Relaxed structures: CuGeO3

In CuGeO3, one Ge atom in 6 was replaced by P, Ni or Te. All runs used one cell of 30 atoms, in which the atoms and the lattice relaxed.

P substituting for Ge in CuGeO3 (Pmma), 1 in 6, spin-polarized, not the ground state, relaxed in r2SCAN+rVV10:
30
Lattice="0 2.9301 4.8675 0 -5.8574 4.8658 8.2186 0 0" pbc="T T T"
Cu 4.154 -0.02 0.037
Cu 8.174 -0.02 0.037
O 6.164 0.012 1.727
Ge 2.055 -1.462 2.088
Ge 6.164 -1.449 2.758
Ge 6.164 1.458 2.775
O 2.055 0.184 2.919
O 2.055 -2.933 3.123
O 4.743 -4.399 3.823
O 7.585 -4.399 3.823
O 4.74 -1.435 3.766
O 7.588 -1.435 3.766
O 4.744 1.446 3.777
O 7.584 1.446 3.777
Cu 4.117 -2.91 4.869
Cu 8.211 -2.91 4.869
Cu 4.162 0.003 4.909
Cu 8.166 0.003 4.909
O 0.795 -4.394 6
O 3.315 -4.394 6
O 0.619 -1.462 5.984
O 3.491 -1.462 5.984
O 0.618 1.462 5.991
O 3.491 1.462 5.991
O 6.164 -2.925 6.647
O 6.164 -0.007 6.649
P 2.055 -4.394 6.865
Ge 2.055 -1.467 6.949
Ge 6.164 -1.466 7.672
O 2.055 -3.112 7.783

P substituting for Ge in CuGeO3 (Pmma), 1 in 6, spin-polarized, not the ground state, relaxed in rVV10:
30
Lattice="0 2.991 4.9409 0 -5.9848 4.9426 8.3917 0 0" pbc="T T T"
Cu 4.235 -0.02 0.034
Cu 8.353 -0.02 0.034
O 6.294 0.01 1.769
Ge 2.098 -1.491 2.105
Ge 6.294 -1.484 2.817
Ge 6.294 1.49 2.832
O 2.098 0.201 2.953
O 2.098 -2.996 3.165
O 4.827 -1.471 3.829
O 7.76 -1.471 3.829
O 4.832 1.479 3.838
O 7.756 1.479 3.838
O 4.835 -4.496 3.897
O 7.752 -4.496 3.897
Cu 4.2 -2.975 4.942
Cu 8.387 -2.975 4.942
Cu 4.248 0.002 4.985
Cu 8.34 0.002 4.985
O 0.817 -4.491 6.081
O 3.378 -4.491 6.081
O 0.62 -1.501 6.072
O 3.576 -1.501 6.072
O 0.619 1.496 6.079
O 3.576 1.496 6.079
O 6.294 -2.99 6.759
O 6.294 -0.013 6.761
P 2.098 -4.491 6.957
Ge 2.098 -1.503 7.04
Ge 6.294 -1.501 7.805
O 2.098 -3.194 7.892

Ni substituting for Ge in CuGeO3 (Pmma), 1 in 6, spin-polarized, not the ground state, relaxed in r2SCAN+rVV10 (doubtful):
30
Lattice="0 2.9298 4.7502 0 -5.8671 4.7546 8.2424 0 0" pbc="T T T"
O 6.182 -0.001 1.695
Ge 2.061 -1.423 2.112
Ge 6.182 -1.474 2.677
Ge 6.182 1.466 2.688
O 2.061 -2.935 3.042
O 2.061 -0.057 3.2
O 4.765 -4.396 3.695
O 7.598 -4.396 3.695
O 4.759 -1.491 3.692
O 7.605 -1.491 3.692
O 4.753 1.481 3.686
O 7.611 1.481 3.686
Cu 0.097 -0.001 4.701
Cu 4.024 -0.001 4.701
Cu 0.009 -2.95 4.753
Cu 4.112 -2.95 4.753
O 0.632 -4.4 5.77
O 3.489 -4.4 5.77
O 0.649 -1.499 5.806
O 3.472 -1.499 5.806
O 0.653 1.495 5.801
O 3.468 1.495 5.801
O 6.182 -2.937 6.429
O 6.182 -0.006 6.421
Ni 2.061 -4.402 6.844
Ge 2.061 -1.517 6.863
Ge 6.182 -1.467 7.41
O 2.061 -2.879 7.947
Cu 0.058 -2.922 9.47
Cu 4.063 -2.922 9.47

Ni substituting for Ge in CuGeO3 (Pmma), 1 in 6, spin-polarized, not the ground state, relaxed in rVV10:
30
Lattice="0 2.9923 4.8248 0 -5.9921 4.8292 8.4414 0 0" pbc="T T T"
O 6.331 0 1.729
Ge 2.11 -1.454 2.126
Ge 6.331 -1.501 2.739
Ge 6.331 1.493 2.754
O 2.11 -2.996 3.076
O 2.11 -0.056 3.223
O 4.87 -4.49 3.767
O 7.792 -4.49 3.767
O 4.867 -1.517 3.76
O 7.795 -1.517 3.76
O 4.859 1.508 3.752
O 7.803 1.508 3.752
Cu 0.006 -3.016 4.834
Cu 4.215 -3.016 4.834
Cu 0.092 -0.002 4.776
Cu 4.129 -0.002 4.776
O 0.665 -4.494 5.847
O 3.555 -4.494 5.847
O 0.657 -1.524 5.884
O 3.564 -1.524 5.884
O 0.662 1.519 5.878
O 3.559 1.519 5.878
O 6.331 -0.008 6.542
O 6.331 -3 6.551
Ni 2.11 -4.494 6.926
Ge 2.11 -1.546 6.953
Ge 6.331 -1.498 7.552
O 2.11 -2.94 8.047
Cu 0.054 -2.981 9.625
Cu 4.166 -2.981 9.625

Te substituting for Ge in CuGeO3 (Pmma), 1 in 6, spin-polarized, not the ground state, relaxed in r2SCAN+rVV10:
30
Lattice="0 3.0436 4.7883 0 -6.0725 4.7788 8.2584 0 0" pbc="T T T"
O 6.194 0.004 1.723
Ge 2.065 -1.607 1.977
Te 2.065 1.526 2.475
Ge 6.194 -1.526 2.678
Ge 6.194 1.528 2.675
O 2.065 -3.036 2.978
O 2.065 -0.39 3.186
O 4.773 -1.532 3.682
O 7.614 -1.532 3.682
O 4.77 1.531 3.687
O 7.618 1.531 3.687
O 4.782 -4.544 3.763
O 7.606 -4.544 3.763
Cu 4.151 -0.016 4.728
Cu 8.236 -0.016 4.728
Cu 0.018 -6.056 4.767
Cu 4.111 -6.056 4.767
Cu 0.032 -3.03 4.757
Cu 4.097 -3.03 4.757
O 0.618 -1.509 5.8
O 3.511 -1.509 5.8
O 0.642 1.504 5.755
O 3.487 1.504 5.755
O 0.697 -4.541 5.89
O 3.432 -4.541 5.89
O 6.194 -3.007 6.537
O 6.194 -0.011 6.527
Ge 2.065 -1.433 6.776
Ge 6.194 -1.505 7.519
O 2.065 -2.631 8.008

Te substituting for Ge in CuGeO3 (Pmma), 1 in 6, spin-polarized, not the ground state, relaxed in rVV10:
30
Lattice="0 3.0938 4.9277 0 -6.1824 4.9241 8.3313 0 0" pbc="T T T"
O 6.249 0 1.79
Ge 2.083 -1.626 2.049
Te 2.083 1.552 2.473
Ge 6.249 -1.552 2.779
Ge 6.249 1.549 2.772
O 2.083 -3.092 3.061
O 2.083 -0.375 3.283
O 4.791 -1.553 3.797
O 7.706 -1.553 3.797
O 4.775 1.547 3.787
O 7.722 1.547 3.787
O 4.8 -4.628 3.859
O 7.697 -4.628 3.859
Cu 4.168 -6.168 4.914
Cu 8.329 -6.168 4.914
Cu 0.015 -3.084 4.896
Cu 4.151 -3.084 4.896
Cu 4.189 -0.018 4.888
Cu 8.308 -0.018 4.888
O 0.625 1.534 5.945
O 3.54 1.534 5.945
O 0.662 -4.623 6.031
O 3.503 -4.623 6.031
O 0.599 -1.544 5.988
O 3.567 -1.544 5.988
O 6.249 -3.074 6.745
O 6.249 -0.011 6.734
Ge 2.083 -1.469 6.981
Ge 6.249 -1.538 7.744
O 2.083 -2.712 8.228
